Trigonal Ge3S4Te2 from first principles

This crystal was modelled from Hf3S4Te2 (P-3m1; itself made from HfS2 by substitution) by replacing Hf by Ge.

Method
rVV10: plane-wave DFT (our DFT code), gave the structure
HSE06: hybrid DFT (our DFT code), at the rVV10 geometry
r2SCAN+rVV10: meta-GGA DFT (our DFT code), relaxed for itself
LDA: plane-wave DFT (VASP), relaxed for itself

Computing times, on virtual CPUs of a shared AMD EPYC server
Method | k-points | One run
rVV10 (our DFT code) | 10×10×2 | 25 s on 1 CPU
LDA (VASP) | 10×10×2 | not given
r2SCAN+rVV10 (our DFT code) | 10×10×2 | 21 s on 1 CPU
HSE06 (our DFT code) | 10×10×2 | 46 s on 6 CPUs
One run is the wall time to compute the 9-atom cell from scratch, at fixed geometry with those k-points, plus any analysis of its bands, orbitals and charges, which differs between methods.

rVV10: This metal's shear constants change too much with the k-mesh or smearing to give. The formation energy's elemental references include the S8 molecule. HSE06 tends to make a metal's bands too wide and its moments too large, so a GGA is often nearer to measurement. The density of states is a broadened average over interpolated bands, and can be 20% or more from the value at the Fermi level itself. The geometry comes from the rVV10 functional, which tends to make lattice constants too large, by up to about 3%.

Structure
data_Ge3S4Te2
_symmetry_space_group_name_H-M 'P-3m1'
_symmetry_Int_Tables_number 164
_cell_length_a 3.528
_cell_length_b 3.528
_cell_length_c 19.561
_cell_angle_alpha 90
_cell_angle_beta 90
_cell_angle_gamma 120
loop_
_atom_site_label
_atom_site_fract_x
_atom_site_fract_y
_atom_site_fract_z
S1 0.6667 0.3333 0.074
S2 0.6667 0.3333 0.4275
Te1 0.3333 0.6667 0.2697
Ge1 0 0 0.143
Ge2 0 0 0.5

Properties
Property | rVV10 | HSE06 | r2SCAN+rVV10 | LDA
Formation energy (eV/atom) | −0.164 | n/a | −0.153 | −0.201
Volume per atom (Å³) | 23.43 | n/a | 22.20 | 20.76
Bulk modulus (GPa) | 38 | n/a | n/a | n/a
Density of states at E_F (states/eV per atom) | 0.45 | 0.35 | 0.50 | 0.44
Highest phonon at Γ (cm⁻¹) | 347 | n/a | 383 | n/a

It has no band gap in rVV10, and the states at the Fermi level are mainly Te p and S p. It has none in HSE06 either.

Stability
At 0 K, rVV10 finds no imaginary vibration at the zone centre, though r2SCAN+rVV10 finds it unstable against strain.